Crystal record: Ge2BO3Br (P321)

This crystal was modelled from Pb2BO3Br (P321) by replacing Pb by Ge.

Method
Structure relaxed by r2SCAN in the program VASP. Also run on that structure: the hybrid HSE06 (VASP).

Computing times, on virtual CPUs of a shared Intel Xeon server
Method | k-points | One run
r2SCAN (VASP) | 6×6×4 | 1.8 min on 1 CPU
TPSS (VASP) | 6×6×4 | 2.4 min on 1 CPU
HSE06 (VASP) | 3×3×2 | 3.5 min on 1 CPU
DSH (VASP) | 3×3×2 | 4.4 min on 1 CPU
One run is the wall time to compute the 7-atom cell from scratch, at fixed geometry with those k-points, plus any analysis of its bands, orbitals and charges, which differs between methods. One run of DSH (VASP) leaves out the run for its permittivity.

The formation energy's elemental references include the Br2 molecule. For the thermal conductivity, force constants were fitted to randomly displaced supercells, with k-meshes of their own, for the phonons' Boltzmann equation with three-phonon, four-phonon and isotope scattering. The crystal is perfect, ordered and at its 0 K volume, and conduction and scattering by electrons are left out. With r2SCAN or PBEsol, half of about 90 measured crystals came within a fifth and nine in ten within a factor of 2, not counting the softest and most anharmonic, for which no value is given. Heat that tunnels between modes is added, by Wigner's formula. Where no program gave Born charges under r2SCAN, PBEsol's were used, which in eleven tests changed a value by up to 4%. A learned potential lacks long-range dipole forces, and is typically 10 to 25% from DFT.

Properties
Property | Method and value
Band gap (eV) | r2SCAN gives 3.29, HSE06 gives 3.90
Formation energy (eV/atom) | r2SCAN gives −1.567
Volume per atom (Å³) | r2SCAN gives 16.84
Mean lattice thermal conductivity at 300 K (W/(m K)) | r2SCAN gives 1.23

In r2SCAN the gap is indirect; the valence edge is mainly Br p and Ge s; the conduction edge is mainly Ge p. The machine-learned potential PET-OMAD-S disagrees on the mean lattice thermal conductivity at 300 K, giving 0.90 W/(m K). mBEEF in the program VASP has no result, as its relaxation didn't settle in 14 steps.

Stability
At 0 K, r2SCAN finds no imaginary vibration at the zone centre.

Structure
The crystal is trigonal (P321). Its primitive cell in POSCAR format:
Ge2BO3Br
1.0
4.6537 0 0
-2.3269 4.0303 0
0 0 6.284
B O Br Ge
1 3 1 2
Direct
0 0 0
0.7026 0 0
0 0.7026 0
0.2974 0.2974 0
0 0 0.5
0.3333 0.6667 0.1952
0.6667 0.3333 0.8048